Relaxed structures: H4CdCN2OCl2

In H4CdCN2OCl2, one Cl atom in 8 (2-fold site) was replaced by Se, Br or Te. All runs used one cell of 44 atoms, in which the atoms and the lattice relaxed.

H4CdCN2OCl2 (P-1), relaxed in r2SCAN+D3(BJ) (our DFT code):
{"group": "P-1", "cell": {"a": 3.755, "b": 8.072, "c": 9.697, "alpha": 76.63, "beta": 85.45, "gamma": 83.53}, "sites": [["C", "2i", 0.3226, 0.9712, 0.3139], ["Cd", "2i", 0.2589, 0.3824, 0.1824], ["Cl", "2i", 0.1917, 0.6949, 0.9887], ["Cl", "2i", 0.2988, 0.502, 0.6829], ["H", "2i", 0.0842, 0.8582, 0.5042], ["H", "2i", 0.3369, 0.7187, 0.4145], ["H", "2i", 0.3697, 0.9645, 0.8689], ["H", "2i", 0.3717, 0.1822, 0.7998], ["N", "2i", 0.23, 0.8387, 0.4157], ["N", "2i", 0.4787, 0.0617, 0.8], ["O", "2i", 0.2136, 0.1225, 0.3242]]}

H4CdCN2OCl2 (P-1), relaxed in r2SCAN+rVV10 (our DFT code):
{"group": "P-1", "cell": {"a": 3.738, "b": 8.067, "c": 9.661, "alpha": 76.64, "beta": 85.74, "gamma": 83.51}, "sites": [["C", "2i", 0.3224, 0.9711, 0.3138], ["Cd", "2i", 0.2624, 0.3822, 0.1825], ["Cl", "2i", 0.1904, 0.6951, 0.9894], ["Cl", "2i", 0.2945, 0.5017, 0.6819], ["H", "2i", 0.0836, 0.8579, 0.5045], ["H", "2i", 0.3362, 0.7181, 0.4144], ["H", "2i", 0.3697, 0.9644, 0.8694], ["H", "2i", 0.3714, 0.1825, 0.8002], ["N", "2i", 0.2298, 0.8384, 0.4157], ["N", "2i", 0.4793, 0.0618, 0.8005], ["O", "2i", 0.2136, 0.1226, 0.3243]]}

H4CdCN2OCl2 (P-1), relaxed in HSE06+D3(BJ) (our DFT code):
{"group": "P-1", "cell": {"a": 3.77, "b": 8.058, "c": 9.73, "alpha": 76.5, "beta": 84.53, "gamma": 83.64}, "sites": [["C", "2i", 0.3198, 0.9707, 0.3141], ["Cd", "2i", 0.2507, 0.3821, 0.1826], ["Cl", "2i", 0.1942, 0.6947, 0.9871], ["Cl", "2i", 0.3112, 0.501, 0.6859], ["H", "2i", 0.0805, 0.8575, 0.5047], ["H", "2i", 0.3348, 0.7185, 0.4146], ["H", "2i", 0.3731, 0.964, 0.8696], ["H", "2i", 0.3759, 0.1821, 0.8005], ["N", "2i", 0.2274, 0.8382, 0.416], ["N", "2i", 0.4798, 0.0617, 0.7995], ["O", "2i", 0.2111, 0.1214, 0.3244]]}

H4CdCN2OCl2 (P-1), relaxed in PBEsol+D3 (SIESTA):
{"group": "P-1", "cell": {"a": 3.71, "b": 7.956, "c": 9.195, "alpha": 78.26, "beta": 87.56, "gamma": 83.83}, "sites": [["C", "2i", 0.3236, 0.9726, 0.3169], ["Cd", "2i", 0.2849, 0.3836, 0.1874], ["Cl", "2i", 0.185, 0.6972, 0.993], ["Cl", "2i", 0.2661, 0.4882, 0.6745], ["H", "2i", 0.0657, 0.8555, 0.5129], ["H", "2i", 0.3419, 0.1799, 0.8018], ["H", "2i", 0.3462, 0.7133, 0.4148], ["H", "2i", 0.3524, 0.9524, 0.8688], ["N", "2i", 0.2276, 0.8366, 0.4189], ["N", "2i", 0.4662, 0.0562, 0.8024], ["O", "2i", 0.2016, 0.1276, 0.331]]}

Se substituting for Cl (2-fold site) in H4CdCN2OCl2 (P-1), 1 in 8, spin-polarized, relaxed in r2SCAN+D3(BJ) (our DFT code):
44
Lattice="7.6473 -0.271 -0.2319 -0.8903 -7.8135 0.3421 2.7534 -2.105 -9.4157" pbc="T T T"
Se 7.131 -4.557 -9.405
Cl 3.307 -4.508 -9.308
Cl 9.119 -7.887 -9.24
Cl 5.206 -7.624 -9.203
H 8.262 -9.767 -8.133
H 4.513 -9.475 -7.819
N 8.738 -2.567 -7.781
Cd 7.275 -6.694 -7.695
H 9.231 -3.432 -7.602
Cd 3.405 -6.647 -7.493
H 5.262 -3.254 -7.481
N 5.027 -2.273 -7.456
C 8.153 -1.948 -6.71
O 6.95 -8.543 -6.4
C 4.31 -1.766 -6.444
Cl 5.374 -5.521 -6.287
Cl 1.603 -5.391 -6.125
O 3.123 -8.35 -6.043
N 7.886 -2.705 -5.651
H 8.171 -3.673 -5.626
H 4.22 -3.556 -5.469
N 3.873 -2.609 -5.502
H 7.419 -2.326 -4.83
H 6.136 -7.939 -4.681
H 3.417 -2.25 -4.668
H 2.082 -7.84 -4.472
N 5.67 -7.566 -3.862
H 5.3 -6.632 -3.94
N 1.567 -7.498 -3.667
H 1.257 -6.54 -3.679
O 6.464 -1.797 -3.253
Cl 7.898 -4.775 -3.014
O 2.512 -1.708 -3.019
C 5.243 -8.387 -2.898
Cl 4.115 -4.644 -2.889
C 1.278 -8.3 -2.641
H 4.205 -6.895 -1.957
N 4.501 -7.859 -1.914
Cd 6.138 -3.439 -1.715
N 0.649 -7.769 -1.584
H 0.334 -6.811 -1.599
Cd 2.26 -3.431 -1.609
H 4.946 -0.663 -1.595
H 1.207 -0.561 -1.192

Se substituting for Cl (2-fold site) in H4CdCN2OCl2 (P-1), 1 in 8, spin-polarized, relaxed in r2SCAN+rVV10 (our DFT code):
44
Lattice="7.6242 -0.2844 -0.2595 -0.8739 -7.7965 0.3616 2.7844 -2.085 -9.3869" pbc="T T T"
Se 7.154 -4.537 -9.373
Cl 3.34 -4.48 -9.269
Cl 9.131 -7.859 -9.236
Cl 5.24 -7.597 -9.179
H 8.294 -9.743 -8.114
H 4.558 -9.44 -7.786
N 8.762 -2.561 -7.777
Cd 7.308 -6.673 -7.669
H 9.268 -3.421 -7.592
Cd 3.45 -6.616 -7.466
H 5.304 -3.236 -7.458
N 5.061 -2.256 -7.438
C 8.167 -1.942 -6.709
O 6.966 -8.523 -6.387
C 4.333 -1.749 -6.432
Cl 5.418 -5.496 -6.255
Cl 1.662 -5.36 -6.081
O 3.148 -8.318 -6.021
H 8.197 -3.667 -5.62
N 7.908 -2.698 -5.646
N 3.901 -2.592 -5.486
H 4.253 -3.538 -5.448
H 7.427 -2.324 -4.829
H 6.138 -7.931 -4.671
H 3.435 -2.234 -4.657
H 2.101 -7.818 -4.453
N 5.663 -7.562 -3.854
H 5.289 -6.628 -3.932
N 1.574 -7.479 -3.653
H 1.265 -6.518 -3.663
O 6.45 -1.811 -3.262
Cl 7.873 -4.78 -3.034
O 2.515 -1.704 -3.019
C 5.238 -8.384 -2.89
Cl 4.098 -4.65 -2.9
C 1.29 -8.281 -2.625
H 4.187 -6.896 -1.955
N 4.492 -7.858 -1.907
Cd 6.114 -3.449 -1.724
N 0.656 -7.751 -1.569
H 0.335 -6.794 -1.587
Cd 2.255 -3.422 -1.605
H 4.915 -0.682 -1.612
H 1.198 -0.561 -1.196

Se substituting for Cl (2-fold site) in H4CdCN2OCl2 (P-1), 1 in 8, spin-polarized, relaxed in HSE06+D3(BJ) (our DFT code):
44
Lattice="7.6766 -0.2667 -0.1624 -0.8963 -7.8199 0.3072 2.6759 -2.1382 -9.4234" pbc="T T T"
Se 7.062 -4.633 -9.393
Cl 9.068 -7.907 -9.19
Cl 5.132 -7.648 -9.192
H 8.21 -9.768 -8.101
H 4.42 -9.512 -7.854
Cd 7.203 -6.742 -7.655
N 8.682 -2.568 -7.73
H 9.163 -3.444 -7.568
Cd 3.317 -6.681 -7.505
H 5.188 -3.283 -7.479
N 4.938 -2.306 -7.46
C 8.103 -1.97 -6.657
O 6.895 -8.573 -6.36
C 4.251 -1.798 -6.433
Cl 5.276 -5.55 -6.301
Cl 1.5 -5.414 -6.18
O 3.062 -8.393 -6.063
H 8.125 -3.699 -5.588
N 7.835 -2.733 -5.607
H 4.175 -3.584 -5.459
N 3.844 -2.633 -5.478
H 7.374 -2.356 -4.784
H 6.111 -7.955 -4.674
H 3.391 -2.274 -4.645
H 2.08 -7.857 -4.494
N 5.656 -7.577 -3.852
H 5.291 -6.642 -3.925
N 1.584 -7.507 -3.681
H 1.268 -6.552 -3.696
O 6.464 -1.791 -3.208
Cl 7.916 -4.8 -2.957
O 2.513 -1.706 -3.012
C 5.247 -8.39 -2.881
Cl 4.14 -4.65 -2.83
C 1.285 -8.308 -2.664
N 4.531 -7.862 -1.884
H 4.237 -6.898 -1.92
Cd 6.171 -3.436 -1.682
N 0.658 -7.781 -1.609
H 0.351 -6.822 -1.617
Cd 2.234 -3.449 -1.639
H 4.986 -0.658 -1.529
H 1.222 -0.566 -1.184
Cl 0.554 -2.408 0.068

Br substituting for Cl (2-fold site) in H4CdCN2OCl2 (P-1), 1 in 8, relaxed in r2SCAN+D3(BJ) (our DFT code):
44
Lattice="7.5396 -0.0746 -0.2071 -1.0801 -8.019 0.1222 2.6246 -2.3611 -9.5614" pbc="T T T"
Cl 8.687 -7.968 -9.542
Cl 4.918 -7.952 -9.439
H 7.94 -9.86 -8.321
H 4.058 -9.834 -8.259
Cd 6.875 -6.964 -7.878
Cd 3.102 -6.919 -7.799
H 8.857 -3.431 -7.773
N 8.586 -2.46 -7.776
H 4.968 -3.396 -7.701
N 4.7 -2.423 -7.706
C 7.947 -1.935 -6.719
Cl 5.015 -5.715 -6.576
C 4.144 -1.88 -6.608
O 6.617 -8.714 -6.514
Cl 1.268 -5.683 -6.464
O 2.834 -8.657 -6.398
H 7.825 -3.73 -5.751
N 7.536 -2.764 -5.756
H 4.056 -3.673 -5.63
N 3.795 -2.699 -5.614
H 5.738 -8.141 -4.904
H 7.104 -2.393 -4.915
H 3.358 -2.334 -4.774
H 1.955 -8.088 -4.738
N 5.338 -7.753 -4.056
H 5.08 -6.779 -4.059
N 1.544 -7.722 -3.885
H 1.282 -6.749 -3.871
O 6.244 -1.783 -3.256
Cl 7.767 -4.817 -3.156
O 2.404 -1.781 -3.16
C 4.965 -8.552 -3.055
Cl 4.024 -4.758 -3.049
C 1.128 -8.553 -2.925
N 4.424 -7.981 -1.965
H 4.173 -7.004 -1.985
Cd 5.942 -3.525 -1.866
N 0.546 -8.019 -1.837
H 0.299 -7.041 -1.826
Cd 2.145 -3.529 -1.765
H 5.058 -0.55 -1.402
H 1.167 -0.613 -1.304
Cl 0.34 -2.492 -0.096
Br 4.095 -2.388 -0.143

Br substituting for Cl (2-fold site) in H4CdCN2OCl2 (P-1), 1 in 8, relaxed in r2SCAN+rVV10 (our DFT code):
44
Lattice="7.5089 -0.0795 -0.2368 -1.0706 -8.0129 0.1343 2.654 -2.3515 -9.5294" pbc="T T T"
Cl 8.696 -7.962 -9.536
Cl 4.944 -7.94 -9.418
H 7.954 -9.848 -8.311
H 4.084 -9.82 -8.235
Cd 6.902 -6.954 -7.861
Cd 3.142 -6.905 -7.769
H 8.864 -3.427 -7.773
N 8.59 -2.455 -7.778
H 4.988 -3.388 -7.686
N 4.717 -2.415 -7.693
C 7.949 -1.931 -6.721
Cl 5.053 -5.696 -6.555
C 4.161 -1.872 -6.595
O 6.625 -8.704 -6.504
O 2.856 -8.642 -6.374
Cl 1.322 -5.66 -6.425
H 7.824 -3.727 -5.754
N 7.533 -2.76 -5.76
H 4.071 -3.665 -5.616
N 3.81 -2.691 -5.601
H 5.733 -8.137 -4.903
H 7.1 -2.39 -4.918
H 3.37 -2.326 -4.761
H 1.967 -8.082 -4.721
N 5.33 -7.75 -4.053
H 5.074 -6.774 -4.056
N 1.555 -7.715 -3.868
H 1.294 -6.741 -3.853
O 6.228 -1.788 -3.266
Cl 7.722 -4.824 -3.183
O 2.401 -1.782 -3.157
C 4.956 -8.55 -3.054
Cl 3.99 -4.763 -3.06
C 1.135 -8.547 -2.91
N 4.416 -7.98 -1.963
H 4.162 -7.002 -1.984
Cd 5.908 -3.526 -1.882
N 0.553 -8.015 -1.821
H 0.305 -7.035 -1.81
Cd 2.126 -3.527 -1.767
H 5.041 -0.557 -1.411
H 1.164 -0.615 -1.299
Cl 0.339 -2.488 -0.088
Br 4.076 -2.389 -0.15

Br substituting for Cl (2-fold site) in H4CdCN2OCl2 (P-1), 1 in 8, relaxed in HSE06+D3(BJ) (our DFT code):
44
Lattice="7.5647 -0.0785 -0.1334 -1.0789 -8.0015 0.0948 2.5406 -2.3779 -9.5729" pbc="T T T"
Cl 8.621 -7.975 -9.485
Cl 4.838 -7.947 -9.418
H 7.867 -9.867 -8.301
H 3.981 -9.834 -8.269
Cd 6.79 -6.971 -7.851
Cd 3.001 -6.923 -7.807
H 8.783 -3.455 -7.726
H 4.892 -3.413 -7.688
N 8.518 -2.483 -7.724
N 4.63 -2.44 -7.686
C 7.89 -1.958 -6.667
Cl 8.713 -5.76 -6.648
Cl 4.91 -5.72 -6.592
C 4.079 -1.899 -6.592
O 6.565 -8.725 -6.49
O 2.771 -8.664 -6.409
H 7.775 -3.746 -5.7
N 7.489 -2.78 -5.701
H 3.992 -3.687 -5.619
N 3.733 -2.714 -5.6
H 5.735 -8.131 -4.886
H 7.061 -2.408 -4.861
H 1.945 -8.078 -4.756
H 3.301 -2.348 -4.759
N 5.338 -7.741 -4.038
H 5.083 -6.767 -4.039
N 1.537 -7.71 -3.904
H 1.276 -6.738 -3.887
O 6.246 -1.779 -3.211
O 2.407 -1.776 -3.148
C 4.971 -8.537 -3.039
Cl 4.072 -4.75 -2.997
C 1.131 -8.536 -2.943
Cl 0.263 -4.733 -2.935
N 4.437 -7.968 -1.952
H 4.193 -6.99 -1.966
N 0.555 -8.005 -1.857
H 0.313 -7.027 -1.842
Cd 2.174 -3.523 -1.755
Cd 5.984 -3.518 -1.817
H 5.077 -0.553 -1.357
H 1.182 -0.615 -1.292
Cl 0.35 -2.488 -0.117
Br 4.112 -2.394 -0.123

Br substituting for Cl (2-fold site) in H4CdCN2OCl2 (P-1), 1 in 8, relaxed in PBEsol+D3 (SIESTA):
44
Lattice="7.4486 -0.1178 -0.3834 -1.0184 -7.8913 0.2808 2.8428 -2.1779 -9.1609" pbc="T T T"
Cl 8.881 -7.764 -9.235
Cl 5.151 -7.725 -9.041
H 8.192 -9.513 -7.981
H 4.358 -9.457 -7.812
H 9.095 -3.28 -7.599
N 8.751 -2.3 -7.622
Cd 7.153 -6.736 -7.538
Cd 3.418 -6.669 -7.366
H 5.246 -3.216 -7.424
N 4.91 -2.232 -7.444
C 8.045 -1.82 -6.563
C 4.284 -1.733 -6.343
O 6.724 -8.454 -6.189
Cl 5.329 -5.403 -6.242
O 2.974 -8.365 -5.965
Cl 1.629 -5.354 -6.034
H 7.937 -3.661 -5.626
N 7.6 -2.678 -5.621
H 4.217 -3.574 -5.395
N 3.91 -2.582 -5.364
H 5.895 -7.972 -4.779
H 7.105 -2.315 -4.759
H 2.143 -7.891 -4.518
H 3.38 -2.236 -4.515
N 5.407 -7.599 -3.916
H 5.108 -6.605 -3.903
N 1.654 -7.54 -3.648
H 1.356 -6.546 -3.613
O 6.293 -1.806 -3.302
Cl 7.606 -4.872 -3.202
O 2.478 -1.778 -3.121
Cl 3.907 -4.803 -3.002
C 5.009 -8.431 -2.934
C 1.217 -8.402 -2.706
H 4.068 -6.916 -1.876
Cd 5.821 -3.504 -1.92
N 4.388 -7.906 -1.843
Cd 2.07 -3.489 -1.726
N 0.579 -7.916 -1.605
H 0.276 -6.922 -1.596
H 4.937 -0.664 -1.462
H 1.11 -0.695 -1.26
Br 4.053 -2.362 -0.164
Cl 0.346 -2.427 -0.021

Te substituting for Cl (2-fold site) in H4CdCN2OCl2 (P-1), 1 in 8, spin-polarized, relaxed in r2SCAN+D3(BJ) (our DFT code):
44
Lattice="7.68 -0.2483 -0.243 -0.9178 -7.8302 0.3069 2.7706 -2.1456 -9.5827" pbc="T T T"
Te 7.143 -4.368 -9.529
Cl 9.126 -7.932 -9.405
Cl 5.167 -7.701 -9.378
H 8.445 -9.771 -8.209
H 4.433 -9.534 -7.921
Cd 7.258 -6.739 -7.885
N 8.939 -2.565 -7.838
Cd 3.355 -6.717 -7.648
H 9.453 -3.408 -7.617
H 5.201 -3.287 -7.531
N 4.958 -2.307 -7.523
C 8.256 -1.962 -6.817
O 6.967 -8.591 -6.585
Cl 5.312 -5.568 -6.46
C 4.287 -1.782 -6.489
Cl 1.561 -5.472 -6.247
O 3.087 -8.381 -6.126
N 7.956 -2.72 -5.766
H 8.272 -3.678 -5.719
H 4.211 -3.571 -5.506
N 3.874 -2.62 -5.53
H 7.439 -2.347 -4.972
H 6.187 -7.986 -4.91
H 3.435 -2.262 -4.688
H 2.048 -7.893 -4.528
H 5.403 -6.644 -4.185
N 5.758 -7.582 -4.085
H 1.189 -6.607 -3.753
N 1.521 -7.557 -3.728
O 6.495 -1.779 -3.412
C 5.298 -8.371 -3.11
Cl 7.818 -4.797 -3.098
Cl 4.082 -4.645 -2.969
O 2.503 -1.749 -3.031
C 1.227 -8.36 -2.701
H 4.327 -6.819 -2.195
N 4.581 -7.795 -2.139
Cd 6.103 -3.359 -1.832
N 0.574 -7.832 -1.659
H 0.272 -6.87 -1.667
Cd 2.17 -3.547 -1.696
H 5.056 -0.541 -1.748
H 1.192 -0.599 -1.212
Cl 0.553 -2.459 0.05

Te substituting for Cl (2-fold site) in H4CdCN2OCl2 (P-1), 1 in 8, spin-polarized, relaxed in rVV10 (our DFT code):
44
Lattice="7.8043 -0.3279 -0.2716 -0.8484 -7.7992 0.4097 2.8768 -2.0479 -9.5753" pbc="T T T"
Te 7.385 -4.313 -9.501
Cl 9.408 -7.962 -9.36
Cl 3.493 -4.465 -9.446
Cl 5.368 -7.673 -9.309
H 8.727 -9.746 -8.118
H 4.701 -9.427 -7.762
Cd 7.516 -6.704 -7.848
N 9.156 -2.585 -7.842
Cd 3.539 -6.63 -7.566
H 9.716 -3.405 -7.594
H 5.411 -3.231 -7.468
N 5.182 -2.239 -7.445
C 8.455 -1.976 -6.811
O 7.208 -8.57 -6.492
Cl 5.545 -5.473 -6.387
C 4.422 -1.735 -6.449
Cl 1.719 -5.37 -6.14
O 3.252 -8.296 -5.992
H 8.505 -3.697 -5.692
N 8.169 -2.735 -5.747
H 4.343 -3.538 -5.458
N 3.961 -2.594 -5.513
H 7.618 -2.368 -4.956
H 6.395 -7.949 -4.862
H 3.497 -2.235 -4.67
H 2.177 -7.8 -4.447
H 5.541 -6.615 -4.163
N 5.927 -7.55 -4.042
N 1.609 -7.479 -3.655
H 1.247 -6.529 -3.688
O 6.606 -1.809 -3.487
C 5.443 -8.362 -3.082
Cl 8.003 -4.838 -3.083
O 2.577 -1.716 -3.054
Cl 4.167 -4.68 -2.983
C 1.32 -8.296 -2.624
H 4.391 -6.828 -2.183
N 4.666 -7.809 -2.127
Cd 6.251 -3.384 -1.843
H 5.065 -0.605 -1.847
N 0.615 -7.794 -1.589
H 0.304 -6.825 -1.582
Cd 2.281 -3.514 -1.64
H 1.196 -0.598 -1.225

Te substituting for Cl (2-fold site) in H4CdCN2OCl2 (P-1), 1 in 8, spin-polarized, relaxed in r2SCAN+rVV10 (our DFT code):
44
Lattice="7.6536 -0.258 -0.2614 -0.9046 -7.8134 0.3148 2.7875 -2.1372 -9.5655" pbc="T T T"
Te 7.15 -4.357 -9.511
Cl 9.123 -7.92 -9.415
Cl 5.185 -7.687 -9.37
H 8.459 -9.753 -8.2
H 4.452 -9.511 -7.908
Cd 7.271 -6.727 -7.876
N 8.942 -2.564 -7.833
Cd 3.381 -6.7 -7.638
H 9.461 -3.406 -7.609
H 5.211 -3.281 -7.521
N 4.962 -2.302 -7.518
C 8.252 -1.963 -6.816
O 6.97 -8.576 -6.58
C 4.292 -1.775 -6.482
Cl 5.334 -5.551 -6.445
Cl 1.599 -5.452 -6.224
O 3.101 -8.356 -6.114
N 7.95 -2.72 -5.764
H 8.269 -3.679 -5.715
H 4.222 -3.563 -5.495
N 3.883 -2.612 -5.52
H 7.428 -2.349 -4.97
H 6.185 -7.976 -4.91
H 3.444 -2.253 -4.676
H 2.054 -7.878 -4.527
H 5.396 -6.635 -4.185
N 5.752 -7.574 -4.085
H 1.19 -6.593 -3.753
N 1.521 -7.545 -3.729
O 6.48 -1.789 -3.419
C 5.292 -8.364 -3.11
Cl 7.79 -4.801 -3.115
Cl 4.069 -4.645 -2.978
O 2.507 -1.748 -3.029
C 1.235 -8.344 -2.697
H 4.318 -6.812 -2.196
N 4.572 -7.789 -2.14
Cd 6.083 -3.363 -1.836
H 5.038 -0.553 -1.754
N 0.579 -7.815 -1.656
H 0.273 -6.853 -1.667
Cd 2.166 -3.542 -1.695
H 1.192 -0.596 -1.21
Cl 0.556 -2.454 0.059

Te substituting for Cl (2-fold site) in H4CdCN2OCl2 (P-1), 1 in 8, spin-polarized, relaxed in HSE06+D3(BJ) (our DFT code):
44
Lattice="7.6953 -0.2348 -0.1737 -0.9319 -7.8328 0.2676 2.6847 -2.1792 -9.5826" pbc="T T T"
Te 7.068 -4.394 -9.49
Cl 5.078 -7.721 -9.362
Cl 9.052 -7.943 -9.347
H 8.357 -9.78 -8.187
H 4.317 -9.566 -7.962
Cd 7.166 -6.768 -7.86
N 8.861 -2.573 -7.783
Cd 3.255 -6.746 -7.65
H 9.368 -3.422 -7.573
H 5.1 -3.316 -7.54
N 4.855 -2.338 -7.528
C 8.186 -1.981 -6.762
O 6.892 -8.614 -6.554
Cl 5.202 -5.586 -6.47
C 4.222 -1.812 -6.474
Cl 1.445 -5.496 -6.291
O 3.024 -8.417 -6.138
H 8.193 -3.699 -5.678
N 7.883 -2.74 -5.719
H 4.156 -3.601 -5.501
N 3.835 -2.645 -5.508
H 6.138 -7.99 -4.909
H 7.377 -2.365 -4.92
H 3.41 -2.287 -4.659
H 2.025 -7.912 -4.551
H 5.372 -6.639 -4.181
N 5.721 -7.578 -4.083
H 1.174 -6.626 -3.773
N 1.513 -7.572 -3.744
O 6.482 -1.757 -3.361
C 5.282 -8.355 -3.096
Cl 7.804 -4.809 -3.032
O 2.511 -1.751 -3.01
Cl 4.094 -4.642 -2.916
C 1.224 -8.371 -2.72
H 4.345 -6.798 -2.165
N 4.594 -7.775 -2.113
Cd 6.106 -3.337 -1.791
N 0.578 -7.843 -1.678
H 0.271 -6.884 -1.686
Cd 2.137 -3.576 -1.722
H 5.095 -0.513 -1.672
H 1.214 -0.608 -1.192
Cl 0.562 -2.466 0.016
